Relaxed structures: HfTaSnSe6

In HfTaSnSe6, one Sn atom in 4 was replaced by Al or Bi. All runs used one cell of 36 atoms, in which the atoms and the lattice relaxed.

Al substituting for Sn in HfTaSnSe6 (P3m1), 1 in 4, relaxed in r2SCAN+D3(BJ) (VASP):
{"group": "P3m1", "cell": {"a": 7.33, "c": 18.56}, "sites": [["Al", "1a", 0, 0, 0.997], ["Hf", "1a", 0, 0, 0.3352], ["Hf", "3d", 0.0002, 0.5001, 0.3348], ["Se", "1b", "1/3", "2/3", 0.2497], ["Se", "1b", "1/3", "2/3", 0.5839], ["Se", "1b", "1/3", "2/3", 0.9086], ["Se", "1c", "2/3", "1/3", 0.0854], ["Se", "1c", "2/3", "1/3", 0.4209], ["Se", "1c", "2/3", "1/3", 0.7519], ["Se", "3d", 0.1598, 0.3196, 0.0809], ["Se", "3d", 0.1665, 0.333, 0.7516], ["Se", "3d", 0.1668, 0.3335, 0.421], ["Se", "3d", 0.3202, 0.1601, 0.9128], ["Se", "3d", 0.333, 0.1665, 0.2499], ["Se", "3d", 0.3335, 0.1668, 0.5837], ["Sn", "3d", 0.5, 0.0001, 0.9973], ["Ta", "1a", 0, 0, 0.6677], ["Ta", "3d", 0.5002, 0.0004, 0.6679]]}

Al substituting for Sn in HfTaSnSe6 (P3m1), 1 in 4, relaxed in rev-vdW-DF2 (VASP):
{"group": "P3m1", "cell": {"a": 7.326, "c": 18.511}, "sites": [["Al", "1a", 0, 0, 0.9971], ["Hf", "1a", 0, 0, 0.3356], ["Hf", "3d", 0.0003, 0.5001, 0.3352], ["Se", "1b", "1/3", "2/3", 0.2483], ["Se", "1b", "1/3", "2/3", 0.5819], ["Se", "1b", "1/3", "2/3", 0.9063], ["Se", "1c", "2/3", "1/3", 0.088], ["Se", "1c", "2/3", "1/3", 0.4227], ["Se", "1c", "2/3", "1/3", 0.7531], ["Se", "3d", 0.1589, 0.3178, 0.0833], ["Se", "3d", 0.1665, 0.333, 0.7526], ["Se", "3d", 0.1668, 0.3335, 0.423], ["Se", "3d", 0.3185, 0.1593, 0.9108], ["Se", "3d", 0.3329, 0.1665, 0.2486], ["Se", "3d", 0.3335, 0.1668, 0.5817], ["Sn", "3d", 0.5, 0.0001, 0.9974], ["Ta", "1a", 0, 0, 0.6672], ["Ta", "3d", 0.5003, 0.0006, 0.6674]]}

Bi substituting for Sn in HfTaSnSe6 (P3m1), 1 in 4, relaxed in r2SCAN+D3(BJ) (VASP):
{"group": "P3m1", "cell": {"a": 7.413, "c": 18.691}, "sites": [["Bi", "1a", 0, 0, 0.9984], ["Hf", "1a", 0, 0, 0.3362], ["Hf", "3d", 0.5, 0, 0.3366], ["Se", "1b", "1/3", "2/3", 0.2533], ["Se", "1b", "1/3", "2/3", 0.5831], ["Se", "1b", "1/3", "2/3", 0.9112], ["Se", "1c", "2/3", "1/3", 0.084], ["Se", "1c", "2/3", "1/3", 0.421], ["Se", "1c", "2/3", "1/3", 0.7473], ["Se", "3d", 0.1664, 0.3329, 0.4208], ["Se", "3d", 0.1668, 0.3337, 0.7479], ["Se", "3d", 0.1748, 0.3496, 0.0872], ["Se", "3d", 0.3328, 0.1664, 0.5832], ["Se", "3d", 0.3336, 0.1668, 0.2526], ["Se", "3d", 0.3483, 0.1742, 0.9084], ["Sn", "3d", 0.5, 0, 0.9977], ["Ta", "1a", 0, 0, 0.6659], ["Ta", "3d", 0.5002, 0.0004, 0.6654]]}

Bi substituting for Sn in HfTaSnSe6 (P3m1), 1 in 4, relaxed in rev-vdW-DF2 (VASP):
{"group": "P3m1", "cell": {"a": 7.413, "c": 18.587}, "sites": [["Bi", "1a", 0, 0, 0.9988], ["Hf", "1a", 0, 0, 0.3366], ["Hf", "3d", 0.5, 0.0001, 0.337], ["Se", "1b", "1/3", "2/3", 0.252], ["Se", "1b", "1/3", "2/3", 0.5813], ["Se", "1b", "1/3", "2/3", 0.9083], ["Se", "1c", "2/3", "1/3", 0.0861], ["Se", "1c", "2/3", "1/3", 0.4232], ["Se", "1c", "2/3", "1/3", 0.7489], ["Se", "3d", 0.1664, 0.3328, 0.4229], ["Se", "3d", 0.1668, 0.3337, 0.7497], ["Se", "3d", 0.175, 0.35, 0.0895], ["Se", "3d", 0.3328, 0.1664, 0.5814], ["Se", "3d", 0.3337, 0.1669, 0.2511], ["Se", "3d", 0.3469, 0.1734, 0.9055], ["Sn", "3d", 0.5, 0.0001, 0.9973], ["Ta", "1a", 0, 0, 0.6658], ["Ta", "3d", 0.5002, 0.0004, 0.6653]]}
